Relaxed structures: In4NP3

In In4NP3, every P atom was replaced by As or Sb. Each began in the structure of In4NP3, and the atoms and the lattice relaxed within its symmetry.

In4NP3 (P3m1), relaxed in LDA (VASP):
{"group": "P3m1", "cell": {"a": 3.964, "c": 13.056}, "sites": [["In", "1b", "1/3", "2/3", 0.5239], ["In", "1b", "1/3", "2/3", 0.9931], ["In", "1c", "2/3", "1/3", 0.2584], ["In", "1c", "2/3", "1/3", 0.7277], ["N", "1b", "1/3", "2/3", 0.6884], ["P", "1b", "1/3", "2/3", 0.186], ["P", "1c", "2/3", "1/3", 0.4508], ["P", "1c", "2/3", "1/3", 0.9217]]}

In4NP3 (P3m1), relaxed in SG4 (VASP):
{"group": "P3m1", "cell": {"a": 3.993, "c": 13.126}, "sites": [["In", "1b", "1/3", "2/3", 0.524], ["In", "1b", "1/3", "2/3", 0.993], ["In", "1c", "2/3", "1/3", 0.2583], ["In", "1c", "2/3", "1/3", 0.7272], ["N", "1b", "1/3", "2/3", 0.6888], ["P", "1b", "1/3", "2/3", 0.1861], ["P", "1c", "2/3", "1/3", 0.4509], ["P", "1c", "2/3", "1/3", 0.9216]]}

In4NP3 (P3m1), relaxed in HSEsol (our DFT code):
{"group": "P3m1", "cell": {"a": 3.977, "c": 13.067}, "sites": [["In", "1b", "1/3", "2/3", 0.5238], ["In", "1b", "1/3", "2/3", 0.993], ["In", "1c", "2/3", "1/3", 0.2582], ["In", "1c", "2/3", "1/3", 0.7279], ["N", "1b", "1/3", "2/3", 0.6881], ["P", "1b", "1/3", "2/3", 0.1862], ["P", "1c", "2/3", "1/3", 0.4512], ["P", "1c", "2/3", "1/3", 0.9217]]}

In4NP3 (P3m1), relaxed in vdW-DF (SIESTA):
{"group": "P3m1", "cell": {"a": 4.146, "c": 13.607}, "sites": [["In", "1b", "1/3", "2/3", 0.5223], ["In", "1b", "1/3", "2/3", 0.9934], ["In", "1c", "2/3", "1/3", 0.2577], ["In", "1c", "2/3", "1/3", 0.7291], ["N", "1b", "1/3", "2/3", 0.6869], ["P", "1b", "1/3", "2/3", 0.1867], ["P", "1c", "2/3", "1/3", 0.4503], ["P", "1c", "2/3", "1/3", 0.9235]]}

In4NAs3 (P3m1), relaxed in LDA (VASP):
{"group": "P3m1", "cell": {"a": 4.069, "c": 13.455}, "sites": [["As", "1b", "1/3", "2/3", 0.1854], ["As", "1c", "2/3", "1/3", 0.453], ["As", "1c", "2/3", "1/3", 0.9184], ["In", "1b", "1/3", "2/3", 0.5293], ["In", "1b", "1/3", "2/3", 0.9918], ["In", "1c", "2/3", "1/3", 0.2603], ["In", "1c", "2/3", "1/3", 0.7234], ["N", "1b", "1/3", "2/3", 0.6885]]}

In4NAs3 (P3m1), relaxed in SG4 (VASP):
{"group": "P3m1", "cell": {"a": 4.103, "c": 13.55}, "sites": [["As", "1b", "1/3", "2/3", 0.1854], ["As", "1c", "2/3", "1/3", 0.4532], ["As", "1c", "2/3", "1/3", 0.918], ["In", "1b", "1/3", "2/3", 0.5297], ["In", "1b", "1/3", "2/3", 0.9917], ["In", "1c", "2/3", "1/3", 0.2603], ["In", "1c", "2/3", "1/3", 0.7226], ["N", "1b", "1/3", "2/3", 0.689]]}

In4NAs3 (P3m1), relaxed in HSEsol (our DFT code):
{"group": "P3m1", "cell": {"a": 4.082, "c": 13.438}, "sites": [["As", "1b", "1/3", "2/3", 0.1858], ["As", "1c", "2/3", "1/3", 0.4534], ["As", "1c", "2/3", "1/3", 0.9187], ["In", "1b", "1/3", "2/3", 0.5286], ["In", "1b", "1/3", "2/3", 0.9917], ["In", "1c", "2/3", "1/3", 0.2599], ["In", "1c", "2/3", "1/3", 0.7239], ["N", "1b", "1/3", "2/3", 0.688]]}

In4NAs3 (P3m1), relaxed in vdW-DF (SIESTA):
{"group": "P3m1", "cell": {"a": 4.278, "c": 14.091}, "sites": [["As", "1b", "1/3", "2/3", 0.1863], ["As", "1c", "2/3", "1/3", 0.4526], ["As", "1c", "2/3", "1/3", 0.9205], ["In", "1b", "1/3", "2/3", 0.5278], ["In", "1b", "1/3", "2/3", 0.9921], ["In", "1c", "2/3", "1/3", 0.2596], ["In", "1c", "2/3", "1/3", 0.7247], ["N", "1b", "1/3", "2/3", 0.6865]]}

In4NSb3 (P3m1), unstable to distortion according to a learned potential, relaxed in LDA (VASP):
{"group": "P3m1", "cell": {"a": 4.291, "c": 14.36}, "sites": [["In", "1b", "1/3", "2/3", 0.5396], ["In", "1b", "1/3", "2/3", 0.9907], ["In", "1c", "2/3", "1/3", 0.2637], ["In", "1c", "2/3", "1/3", 0.7152], ["N", "1b", "1/3", "2/3", 0.6876], ["Sb", "1b", "1/3", "2/3", 0.1845], ["Sb", "1c", "2/3", "1/3", 0.4562], ["Sb", "1c", "2/3", "1/3", 0.9125]]}

In4NSb3 (P3m1), unstable to distortion according to a learned potential, relaxed in SG4 (VASP):
{"group": "P3m1", "cell": {"a": 4.32, "c": 14.498}, "sites": [["In", "1b", "1/3", "2/3", 0.5405], ["In", "1b", "1/3", "2/3", 0.9909], ["In", "1c", "2/3", "1/3", 0.264], ["In", "1c", "2/3", "1/3", 0.7141], ["N", "1b", "1/3", "2/3", 0.6881], ["Sb", "1b", "1/3", "2/3", 0.1843], ["Sb", "1c", "2/3", "1/3", 0.4563], ["Sb", "1c", "2/3", "1/3", 0.9119]]}

In4NSb3 (P3m1), unstable to distortion according to a learned potential, relaxed in HSEsol (our DFT code):
{"group": "P3m1", "cell": {"a": 4.313, "c": 14.329}, "sites": [["In", "1b", "1/3", "2/3", 0.5388], ["In", "1b", "1/3", "2/3", 0.99], ["In", "1c", "2/3", "1/3", 0.2631], ["In", "1c", "2/3", "1/3", 0.7164], ["N", "1b", "1/3", "2/3", 0.687], ["Sb", "1b", "1/3", "2/3", 0.1848], ["Sb", "1c", "2/3", "1/3", 0.4564], ["Sb", "1c", "2/3", "1/3", 0.9135]]}

In4NAs3 (P3m1), held on the lattice of In4NP3, relaxed in LDA (VASP):
{"group": "P3m1", "cell": {"a": 3.966, "c": 13.046}, "sites": [["As", "1b", "1/3", "2/3", 0.1846], ["As", "1c", "2/3", "1/3", 0.4528], ["As", "1c", "2/3", "1/3", 0.917], ["In", "1b", "1/3", "2/3", 0.5299], ["In", "1b", "1/3", "2/3", 0.9914], ["In", "1c", "2/3", "1/3", 0.2602], ["In", "1c", "2/3", "1/3", 0.7223], ["N", "1b", "1/3", "2/3", 0.6917]]}

In4NAs3 (P3m1), held on the lattice of In4NP3, relaxed in SG4 (VASP):
{"group": "P3m1", "cell": {"a": 3.995, "c": 13.118}, "sites": [["As", "1b", "1/3", "2/3", 0.1846], ["As", "1c", "2/3", "1/3", 0.4531], ["As", "1c", "2/3", "1/3", 0.9165], ["In", "1b", "1/3", "2/3", 0.5304], ["In", "1b", "1/3", "2/3", 0.9912], ["In", "1c", "2/3", "1/3", 0.2602], ["In", "1c", "2/3", "1/3", 0.7215], ["N", "1b", "1/3", "2/3", 0.6925]]}

In4NAs3 (P3m1), held on the lattice of In4NP3, relaxed in HSEsol (our DFT code):
{"group": "P3m1", "cell": {"a": 3.976, "c": 13.074}, "sites": [["As", "1b", "1/3", "2/3", 0.185], ["As", "1c", "2/3", "1/3", 0.4529], ["As", "1c", "2/3", "1/3", 0.9174], ["In", "1b", "1/3", "2/3", 0.5293], ["In", "1b", "1/3", "2/3", 0.9916], ["In", "1c", "2/3", "1/3", 0.26], ["In", "1c", "2/3", "1/3", 0.7231], ["N", "1b", "1/3", "2/3", 0.6908]]}

In4NAs3 (P3m1), held on the lattice of In4NP3, relaxed in vdW-DF (SIESTA):
{"group": "P3m1", "cell": {"a": 4.147, "c": 13.602}, "sites": [["As", "1b", "1/3", "2/3", 0.1853], ["As", "1c", "2/3", "1/3", 0.4525], ["As", "1c", "2/3", "1/3", 0.9187], ["In", "1b", "1/3", "2/3", 0.5287], ["In", "1b", "1/3", "2/3", 0.9914], ["In", "1c", "2/3", "1/3", 0.2595], ["In", "1c", "2/3", "1/3", 0.7237], ["N", "1b", "1/3", "2/3", 0.6901]]}
